Relaxed structures: Ta2CuAl5

In Ta2CuAl5, one Cu atom in 4 was replaced by Mn, Zn or Au. All runs used one cell of 32 atoms, in which the atoms and the lattice relaxed.

Ta2CuAl5 (P4/mmm), relaxed in r2SCAN+rVV10:
{"group": "P4/mmm", "cell": {"a": 3.797, "c": 8.533}, "sites": [["Al", "1c", 0.5, 0.5, 0], ["Al", "4i", 0, 0.5, 0.2584], ["Cu", "1b", 0, 0, 0.5], ["Ta", "1a", 0, 0, 0], ["Ta", "1d", 0.5, 0.5, 0.5]]}

Mn substituting for Cu in Ta2CuAl5 (P4/mmm), 1 in 4, spin-polarized, relaxed in r2SCAN:
{"group": "I4/mmm", "cell": {"a": 7.629, "c": 17.042}, "sites": [["Al", "8f", 0.25, 0.25, 0.25], ["Al", "16n", 0, 0.2495, 0.3785], ["Al", "16n", 0, 0.2521, 0.121], ["Cu", "2b", 0, 0, 0.5], ["Cu", "4c", 0, 0.5, 0], ["Mn", "2a", 0, 0, 0], ["Ta", "4d", 0, 0.5, 0.25], ["Ta", "4e", 0, 0, 0.2493], ["Ta", "8h", 0.2486, 0.2486, 0.5]]}

Mn substituting for Cu in Ta2CuAl5 (P4/mmm), 1 in 4, spin-polarized, relaxed in PBEsol:
{"group": "I4/mmm", "cell": {"a": 7.599, "c": 16.956}, "sites": [["Al", "8f", 0.25, 0.25, 0.25], ["Al", "16n", 0, 0.2499, 0.3799], ["Al", "16n", 0, 0.2508, 0.1211], ["Cu", "2b", 0, 0, 0.5], ["Cu", "4c", 0, 0.5, 0], ["Mn", "2a", 0, 0, 0], ["Ta", "4d", 0, 0.5, 0.25], ["Ta", "4e", 0, 0, 0.2502], ["Ta", "8h", 0.246, 0.246, 0]]}

Mn substituting for Cu in Ta2CuAl5 (P4/mmm), 1 in 4, spin-polarized, relaxed in r2SCAN+rVV10:
{"group": "I4/mmm", "cell": {"a": 7.615, "c": 17.011}, "sites": [["Al", "8f", 0.25, 0.25, 0.25], ["Al", "16n", 0, 0.2495, 0.3786], ["Al", "16n", 0, 0.2522, 0.121], ["Cu", "2b", 0, 0, 0.5], ["Cu", "4c", 0, 0.5, 0], ["Mn", "2a", 0, 0, 0], ["Ta", "4d", 0, 0.5, 0.25], ["Ta", "4e", 0, 0, 0.2493], ["Ta", "8h", 0.2487, 0.2487, 0.5]]}

Zn substituting for Cu in Ta2CuAl5 (P4/mmm), 1 in 4, relaxed in r2SCAN:
{"group": "I4/mmm", "cell": {"a": 7.619, "c": 17.095}, "sites": [["Al", "8f", 0.25, 0.25, 0.25], ["Al", "16n", 0, 0.249, 0.3795], ["Al", "16n", 0, 0.252, 0.1219], ["Cu", "2b", 0, 0, 0.5], ["Cu", "4c", 0, 0.5, 0], ["Ta", "4d", 0, 0.5, 0.25], ["Ta", "4e", 0, 0, 0.25], ["Ta", "8h", 0.2493, 0.2493, 0], ["Zn", "2a", 0, 0, 0]]}

Zn substituting for Cu in Ta2CuAl5 (P4/mmm), 1 in 4, relaxed in PBEsol:
{"group": "I4/mmm", "cell": {"a": 7.603, "c": 17.065}, "sites": [["Al", "8f", 0.25, 0.25, 0.25], ["Al", "16n", 0, 0.249, 0.3797], ["Al", "16n", 0, 0.2521, 0.1217], ["Cu", "2b", 0, 0, 0.5], ["Cu", "4c", 0, 0.5, 0], ["Ta", "4d", 0, 0.5, 0.25], ["Ta", "4e", 0, 0, 0.2501], ["Ta", "8h", 0.2493, 0.2493, 0], ["Zn", "2a", 0, 0, 0]]}

Zn substituting for Cu in Ta2CuAl5 (P4/mmm), 1 in 4, relaxed in r2SCAN+rVV10:
{"group": "I4/mmm", "cell": {"a": 7.603, "c": 17.066}, "sites": [["Al", "8f", 0.25, 0.25, 0.25], ["Al", "16n", 0, 0.249, 0.3795], ["Al", "16n", 0, 0.252, 0.1219], ["Cu", "2b", 0, 0, 0.5], ["Cu", "4c", 0, 0.5, 0], ["Ta", "4d", 0, 0.5, 0.25], ["Ta", "4e", 0, 0, 0.25], ["Ta", "8h", 0.2493, 0.2493, 0], ["Zn", "2a", 0, 0, 0]]}

Au substituting for Cu in Ta2CuAl5 (P4/mmm), 1 in 4, relaxed in r2SCAN:
{"group": "I4/mmm", "cell": {"a": 7.646, "c": 17.142}, "sites": [["Al", "8f", 0.25, 0.25, 0.25], ["Al", "16n", 0, 0.2494, 0.3779], ["Al", "16n", 0, 0.2534, 0.1216], ["Au", "2a", 0, 0, 0], ["Cu", "2b", 0, 0, 0.5], ["Cu", "4c", 0, 0.5, 0], ["Ta", "4d", 0, 0.5, 0.25], ["Ta", "4e", 0, 0, 0.2493], ["Ta", "8h", 0.2432, 0.2432, 0.5]]}

Au substituting for Cu in Ta2CuAl5 (P4/mmm), 1 in 4, relaxed in PBEsol:
{"group": "I4/mmm", "cell": {"a": 7.633, "c": 17.095}, "sites": [["Al", "8f", 0.25, 0.25, 0.25], ["Al", "16n", 0, 0.2493, 0.3782], ["Al", "16n", 0, 0.2534, 0.1212], ["Au", "2a", 0, 0, 0], ["Cu", "2b", 0, 0, 0.5], ["Cu", "4c", 0, 0.5, 0], ["Ta", "4d", 0, 0.5, 0.25], ["Ta", "4e", 0, 0, 0.2493], ["Ta", "8h", 0.2432, 0.2432, 0.5]]}

Au substituting for Cu in Ta2CuAl5 (P4/mmm), 1 in 4, relaxed in r2SCAN+rVV10:
{"group": "I4/mmm", "cell": {"a": 7.63, "c": 17.111}, "sites": [["Al", "8f", 0.25, 0.25, 0.25], ["Al", "16n", 0, 0.2494, 0.3779], ["Al", "16n", 0, 0.2533, 0.1216], ["Au", "2a", 0, 0, 0], ["Cu", "2b", 0, 0, 0.5], ["Cu", "4c", 0, 0.5, 0], ["Ta", "4d", 0, 0.5, 0.25], ["Ta", "4e", 0, 0, 0.2493], ["Ta", "8h", 0.2432, 0.2432, 0.5]]}
